Crystal record: CeAgCuBi2 (P4/nmm)

CeAgCuBi2 was modelled from CeAgCuSb2 (P4/nmm; itself made from CeCu2Sb2 by substitution) by replacing Sb by Bi.

How was it computed?
VASP relaxed the cell in PBEsol, with PBE PAW potentials (Cu, Ag, Ce, Bi_d), a 500 eV cutoff, Gaussian smearing of 0.1 eV. That geometry also served for SCAN (VASP) and LDA (GPAW). A copy was also relaxed with the machine-learned potential SevenNet-l3i5.

Computing times, on virtual CPUs of a shared server
Method | k-points | One run
PBEsol (VASP) | 7×7×3 | not given
LDA (GPAW) | 7×7×3 | 4.8 min on 4 CPUs
SCAN (VASP) | 7×7×3 | not given
SevenNet-l3i5 | n/a | under 1 s on 1 CPU
One run is the wall time to compute the 10-atom cell from scratch, at fixed geometry with those k-points, plus any analysis of its bands, orbitals and charges, which differs between methods.

The density of states is a broadened average over interpolated bands, and can be 20% or more from the value at the Fermi level itself. The spins were started parallel, and another order may lie lower.

Where are the atoms?
The crystal is tetragonal (P4/nmm). Its primitive cell in extended XYZ format, in Å:
10
Lattice="4.73 0 0 0 4.73 0 0 0 10.8719" pbc="T T T"
Cu 2.365 0 4.151
Cu 0 2.365 6.721
Ag 0 0 0
Ag 2.365 2.365 0
Bi 2.365 0 1.622
Bi 0 2.365 9.25
Bi 0 0 5.436
Bi 2.365 2.365 5.436
Ce 2.365 0 8.101
Ce 0 2.365 2.771

What does the calculation predict?
Property | PBEsol | SevenNet-l3i5 | SCAN | LDA
Formation energy (eV/atom) | −0.169 | −0.169 | n/a | n/a
Spin moment per atom (μB) | 0.24 | n/a | 0.25 | 0.23
Volume per atom (Å³) | 24.32 | 26.23 | n/a | n/a
Density of states at E_F (states/eV per atom) | 1.78 | n/a | 1.10 | 2.12

It has no band gap in PBEsol, and the states at the Fermi level are mainly Ce f. In GPAW, PBEsol gives a density of states at E_F of 2.15 states/eV per atom. Local-orbital PBE in the program CP2K has no result, as it didn't converge within the allowed steps.

What is known of its stability?
At 0 K, SevenNet-l3i5 finds it unstable, with imaginary vibration at the zone centre (down to 33i cm⁻¹).